Relaxed structures: Ni2Cu2CdGe

In Ni2Cu2CdGe, every Cu atom was replaced by Ag or Au. Each began in the structure of Ni2Cu2CdGe, and the atoms and the lattice relaxed within its symmetry.

Ni2Au2CdGe (P-6m2), held on the lattice of Ni2Cu2CdGe, relaxed in PBE (VASP):
{"group": "P-6m2", "cell": {"a": 4.271, "c": 5.148}, "sites": [["Au", "2g", 0, 0, 0.2487], ["Cd", "1d", "1/3", "2/3", 0.5], ["Ge", "1e", "2/3", "1/3", 0], ["Ni", "1c", "1/3", "2/3", 0], ["Ni", "1f", "2/3", "1/3", 0.5]]}
